Relaxed structures: Fe3CoMn3

Biaxial strain was applied to Fe3CoMn3 in the (100) plane. Positive strain is tensile. Indices refer to the conventional cell of the ordered crystal (Cm). The atoms and the rest of the lattice relaxed, so that the only stress is the imposed one.

Fe3CoMn3 (Cm), relaxed in r2SCAN (VASP) (doubtful):
{"group": "Cm", "cell": {"a": 7.685, "b": 3.449, "c": 5.405, "beta": 98.1}, "sites": [["Co", "2a", 0.0005, 0, 0.9998], ["Fe", "2a", 0.0717, 0.5, 0.7137], ["Fe", "2a", 0.1415, 0, 0.4313], ["Fe", "2a", 0.3581, 0.5, 0.5683], ["Mn", "2a", 0.2129, 0.5, 0.1407], ["Mn", "2a", 0.2856, 0, 0.857], ["Mn", "2a", 0.4298, 0, 0.2892]]}

Fe3CoMn3 (Cm), -1% biaxial strain in the (100) plane, relaxed in PBEsol (VASP) (doubtful):
{"group": "Cm", "cell": {"a": 7.726, "b": 3.401, "c": 5.34, "beta": 97.53}, "sites": [["Co", "2a", 0.0006, 0, 0.9999], ["Fe", "2a", 0.0712, 0.5, 0.7125], ["Fe", "2a", 0.1416, 0, 0.4319], ["Fe", "2a", 0.3579, 0.5, 0.5678], ["Mn", "2a", 0.2134, 0.5, 0.14], ["Mn", "2a", 0.2853, 0, 0.8582], ["Mn", "2a", 0.4301, 0, 0.2896]]}

Fe3CoMn3 (Cm), -1% biaxial strain in the (100) plane, relaxed in r2SCAN (VASP) (doubtful):
{"group": "Cm", "cell": {"a": 7.755, "b": 3.414, "c": 5.35, "beta": 97.44}, "sites": [["Co", "2a", 0.0006, 0, 0.0001], ["Fe", "2a", 0.0707, 0.5, 0.7124], ["Fe", "2a", 0.1412, 0, 0.4314], ["Fe", "2a", 0.3582, 0.5, 0.5676], ["Mn", "2a", 0.213, 0.5, 0.1389], ["Mn", "2a", 0.2853, 0, 0.8589], ["Mn", "2a", 0.431, 0, 0.2906]]}

Fe3CoMn3 (Cm), -0.5% biaxial strain in the (100) plane, relaxed in PBEsol (VASP) (doubtful):
{"group": "Cm", "cell": {"a": 7.693, "b": 3.418, "c": 5.367, "beta": 97.83}, "sites": [["Co", "2a", 0.0005, 0, 0.9998], ["Fe", "2a", 0.0714, 0.5, 0.713], ["Fe", "2a", 0.1417, 0, 0.4318], ["Fe", "2a", 0.3578, 0.5, 0.5681], ["Mn", "2a", 0.2133, 0.5, 0.1406], ["Mn", "2a", 0.2854, 0, 0.8575], ["Mn", "2a", 0.4298, 0, 0.2891]]}

Fe3CoMn3 (Cm), -0.5% biaxial strain in the (100) plane, relaxed in r2SCAN (VASP) (doubtful):
{"group": "Cm", "cell": {"a": 7.72, "b": 3.431, "c": 5.377, "beta": 97.77}, "sites": [["Co", "2a", 0.0005, 0, 0], ["Fe", "2a", 0.0712, 0.5, 0.713], ["Fe", "2a", 0.1414, 0, 0.4313], ["Fe", "2a", 0.3581, 0.5, 0.5679], ["Mn", "2a", 0.2129, 0.5, 0.1397], ["Mn", "2a", 0.2854, 0, 0.8581], ["Mn", "2a", 0.4305, 0, 0.2899]]}

Fe3CoMn3 (Cm), +0.5% biaxial strain in the (100) plane, relaxed in PBEsol (VASP) (doubtful):
{"group": "Cm", "cell": {"a": 7.629, "b": 3.453, "c": 5.421, "beta": 98.39}, "sites": [["Co", "2a", 0.0004, 0, 0.9996], ["Fe", "2a", 0.072, 0.5, 0.7139], ["Fe", "2a", 0.1418, 0, 0.4318], ["Fe", "2a", 0.3577, 0.5, 0.5685], ["Mn", "2a", 0.2134, 0.5, 0.1421], ["Mn", "2a", 0.2856, 0, 0.8561], ["Mn", "2a", 0.4291, 0, 0.2881]]}

Fe3CoMn3 (Cm), +0.5% biaxial strain in the (100) plane, relaxed in r2SCAN (VASP) (doubtful):
{"group": "Cm", "cell": {"a": 7.652, "b": 3.466, "c": 5.432, "beta": 98.42}, "sites": [["Co", "2a", 0.0004, 0, 0.9996], ["Fe", "2a", 0.0721, 0.5, 0.7143], ["Fe", "2a", 0.1417, 0, 0.4314], ["Fe", "2a", 0.3579, 0.5, 0.5687], ["Mn", "2a", 0.2129, 0.5, 0.1418], ["Mn", "2a", 0.2858, 0, 0.8559], ["Mn", "2a", 0.4292, 0, 0.2884]]}

Fe3CoMn3 (Cm), +1% biaxial strain in the (100) plane, relaxed in PBEsol (VASP) (doubtful):
{"group": "Cm", "cell": {"a": 7.598, "b": 3.47, "c": 5.448, "beta": 98.69}, "sites": [["Co", "2a", 0.0004, 0, 0.9994], ["Fe", "2a", 0.0722, 0.5, 0.7143], ["Fe", "2a", 0.142, 0, 0.432], ["Fe", "2a", 0.3576, 0.5, 0.5686], ["Mn", "2a", 0.2134, 0.5, 0.1428], ["Mn", "2a", 0.2857, 0, 0.8553], ["Mn", "2a", 0.4287, 0, 0.2876]]}

Fe3CoMn3 (Cm), +1% biaxial strain in the (100) plane, relaxed in r2SCAN (VASP) (doubtful):
{"group": "Cm", "cell": {"a": 7.619, "b": 3.483, "c": 5.459, "beta": 98.75}, "sites": [["Co", "2a", 0.0004, 0, 0.9993], ["Fe", "2a", 0.0725, 0.5, 0.7149], ["Fe", "2a", 0.1418, 0, 0.4315], ["Fe", "2a", 0.3578, 0.5, 0.569], ["Mn", "2a", 0.2131, 0.5, 0.143], ["Mn", "2a", 0.286, 0, 0.8547], ["Mn", "2a", 0.4285, 0, 0.2877]]}

Fe3CoMn3 (Cm), +1% biaxial strain in the (100) plane, other dimensions held, relaxed in PBEsol (VASP) (doubtful):
{"group": "Cm", "cell": {"a": 7.662, "b": 3.47, "c": 5.448, "beta": 98.2}, "sites": [["Co", "2a", 0.0004, 0, 0.9996], ["Fe", "2a", 0.0719, 0.5, 0.7138], ["Fe", "2a", 0.1419, 0, 0.4321], ["Fe", "2a", 0.3577, 0.5, 0.5681], ["Mn", "2a", 0.2133, 0.5, 0.1419], ["Mn", "2a", 0.2854, 0, 0.8561], ["Mn", "2a", 0.4293, 0, 0.2884]]}

Fe3CoMn3 (Cm), +1% biaxial strain in the (100) plane, other dimensions held, relaxed in r2SCAN (VASP) (doubtful):
{"group": "Cm", "cell": {"a": 7.687, "b": 3.483, "c": 5.459, "beta": 98.18}, "sites": [["Co", "2a", 0.0004, 0, 0.9997], ["Fe", "2a", 0.0719, 0.5, 0.7141], ["Fe", "2a", 0.1417, 0, 0.4316], ["Fe", "2a", 0.358, 0.5, 0.5682], ["Mn", "2a", 0.2128, 0.5, 0.1415], ["Mn", "2a", 0.2856, 0, 0.8561], ["Mn", "2a", 0.4295, 0, 0.2888]]}
